Computed properties of Ru3GaB2 (R32)

This crystal was derived from RuB (P-6m2) by replacing 33.3% of the B by Ga in an ordered pattern.

How was it computed?
r2SCAN: meta-GGA DFT (our DFT code), gave the structure
HSE06: hybrid DFT (our DFT code), relaxed for itself
PBEsol: plane-wave DFT (our DFT code), relaxed for itself

Computing times, on virtual CPUs of a shared AMD EPYC server
Method | k-points | One run
r2SCAN (our DFT code) | 11×11×11 | 73 s on 1 CPU
r2SCAN (VASP) | 11×11×11 | not given
PBEsol (our DFT code) | 11×11×11 | 38 s on 1 CPU
r2SCAN+D3(BJ)-ATM (our DFT code) | 11×11×11 | 48 s on 1 CPU
mBEEF (VASP) | 11×11×11 | not given
HSE06 (our DFT code) | 9×9×9 | 52 s on 6 CPUs
HISS (our DFT code) | 9×9×9 | 60 s on 6 CPUs
RPA@r2SCAN (VASP) | n/a | not given
One run is the wall time to compute the 6-atom cell from scratch, at fixed geometry with those k-points, plus any analysis of its bands, orbitals and charges, which differs between methods. The RPA's time for a cell covers about twenty starts of its program, on the primitive cell and several k-meshes, which count as one run.

HSE06 tends to make a metal's bands too wide and its moments too large, so a GGA is often nearer to measurement. The density of states is a broadened average over interpolated bands, and can be 20% or more from the value at the Fermi level itself.

Where are the atoms?
The crystal is trigonal (R32). Its primitive cell in JSON:
{"lattice_angstrom": [[2.9944, 0.0, 3.0122], [-1.4972, 2.5932, 3.0122], [-1.4972, -2.5932, 3.0122]], "species": ["Ga", "B", "B", "Ru", "Ru", "Ru"], "fractional": [[0.1667, 0.5, 0.8333], [0.493, 0.8263, 0.1596], [0.8404, 0.1737, 0.507], [0.9763, 0.0, 0.0237], [0.357, 0.3096, 0.3333], [0.6667, 0.6904, 0.643]]}

What is known of its stability?
At 0 K, r2SCAN finds no imaginary vibration at the zone centre. The RPA's numerical error is about 5 meV per atom in a crystal with a clear gap and 15 in one without, or at times three times that, so it doesn't resolve smaller differences. In RPA@r2SCAN (VASP), at the r2SCAN geometry, this crystal's formation energy from the elements is 0.005 eV/atom.

What does the calculation predict?
Property | r2SCAN | HSE06 | PBEsol
Formation energy (eV/atom) | −0.037 | −0.125 | −0.020
Volume per atom (Å³) | 11.69 | 11.51 | 11.54
Bulk modulus (GPa) | n/a | 273 | 267
Density of states within 0.4 eV of E_F (states/eV per atom) | 0.35 | 0.24 | 0.39
Shear modulus (GPa) | n/a | 105 | 99
Debye temperature from elasticity (K) | n/a | 492 | 479

It has no band gap in r2SCAN, and the states at the Fermi level are mainly Ru d. It has none in HSE06 or HISS either.